HfZr2TiSe8 (Pmm2)

This crystal was derived from HfZr2TiO8 (Pmm2; itself made from ZrO2 by substitution) by replacing O by Se.

We optimised the atoms and lattice with plane-wave PBEsol in Quantum ESPRESSO, keeping the symmetry. We then ran rSCAN (VASP) on the result. For comparison we relaxed it with the machine-learned potential MACE-MPA-0.

Computing times, on virtual CPUs of a shared server
Method | k-points | One run
PBEsol (Quantum ESPRESSO) | 7×5×4 | 5.4 min on 16 CPUs
rSCAN (VASP) | 7×5×4 | not given
MACE-MPA-0 | n/a | under 1 s on 1 CPU
One run is the wall time to compute the 12-atom cell from scratch, at fixed geometry with those k-points, plus any analysis of its bands, orbitals and charges, which differs between methods.

A machine-learned potential finds that this structure, once disturbed, distorts and gains at least 181 meV per atom. The density of states is a broadened average over interpolated bands, and can be 20% or more from the value at the Fermi level itself. The spins were started parallel, and another order may lie lower.

Orthorhombic, Pmm2 (No. 25), with a = 4.876 Å, b = 6.568 Å, c = 8.214 Å
Se 2g (0, 0.270, 0.252), 2g (0, 0.279, 0.748), 2h (1/2, 0.231, 0.991), 2h (1/2, 0.229, 0.509)
Ti 1d (1/2, 1/2, 0.749)
Zr 1a (0, 0, 0.995), 1d (1/2, 1/2, 0.250)
Hf 1a (0, 0, 0.505)

Formation energy (eV/atom): PBEsol gives −0.954, MACE-MPA-0 gives −0.955
Spin moment per atom (μB): PBEsol gives 0.05, rSCAN gives 0.07
Volume per atom (Å³): PBEsol gives 21.92, MACE-MPA-0 gives 22.72
Density of states within 0.4 eV of E_F (states/eV per atom): PBEsol gives 0.49, rSCAN gives 0.33

It has no band gap in PBEsol, and the states at the Fermi level are mainly Ti d and Se p.

At 0 K, MACE-MPA-0 finds a vibration that is very soft or unstable.